Crystal record: K5Rb3Th2Se8 (P1)

This crystal was modelled from K4ThO4 (C2/m) by replacing O by Se, then replacing 37.5% of the K by Rb in an ordered pattern.

HSE06: hybrid DFT (our DFT code), gave the structure
r2SCAN: meta-GGA DFT (our DFT code), relaxed for itself
SevenNet-0: machine-learned potential, relaxed for itself

Computing times, on virtual CPUs of a shared AMD EPYC server
Method | k-points | One run
HSE06 (our DFT code) | 3×3×2 | 3.9 min on 4 CPUs
r2SCAN (our DFT code) | 3×3×2 | 2.9 min on 2 CPUs
r2SCAN+SOC (our DFT code) | 3×3×2 | 3.5 min on 6 CPUs
SevenNet-0 | n/a | under 1 s on 1 CPU
One run is the wall time to compute the 18-atom cell from scratch, at fixed geometry with those k-points, plus any analysis of its bands, orbitals and charges, which differs between methods.

Spin-orbit coupling is left out of the properties listed below, though the crystal holds Th.

The crystal is triclinic (P1). Its primitive cell in fractional coordinates:
a, b, c = 8.229, 9.074, 10.169 Å; α, β, γ = 102.92°, 82.01°, 74.02°
Se 0.8849 0.9609 0.744
Se 0.8885 0.4671 0.7428
Se 0.1219 0.0342 0.2589
Se 0.1258 0.533 0.2563
Se 0.2424 0.1607 0.8953
Se 0.2434 0.6658 0.8962
Se 0.7587 0.8343 0.1004
Se 0.7601 0.336 0.0996
K 0.4166 0.6884 0.1661
K 0.4163 0.1864 0.1653
K 0.5868 0.8108 0.8332
K 0.1359 0.1147 0.6011
K 0.1424 0.6157 0.5996
Rb 0.5795 0.3115 0.8233
Rb 0.8453 0.8889 0.4085
Rb 0.8464 0.3926 0.408
Th 0.0021 0.9995 0.0009
Th 0.003 0.4996 0.0003

Method | Band gap (eV) | Formation energy (eV/atom) | Volume per atom (Å³) | Harmonic-mean electron mass (m_e)
HSE06 | 2.55 | −1.516 | 38.61 | n/a
r2SCAN | 2.12 | −1.606 | 38.45 | 0.535
SevenNet-0 | n/a | −1.439 | 38.98 | n/a

In HSE06 the gap is nearly direct in this ordered cell. The hybrid revM06 in the program VASP has no result, as it failed a test of convergence.

Its HSE06 energy of mixing from K4ThSe4 and Rb4ThSe4 in the C2/m structure is +4 meV/atom.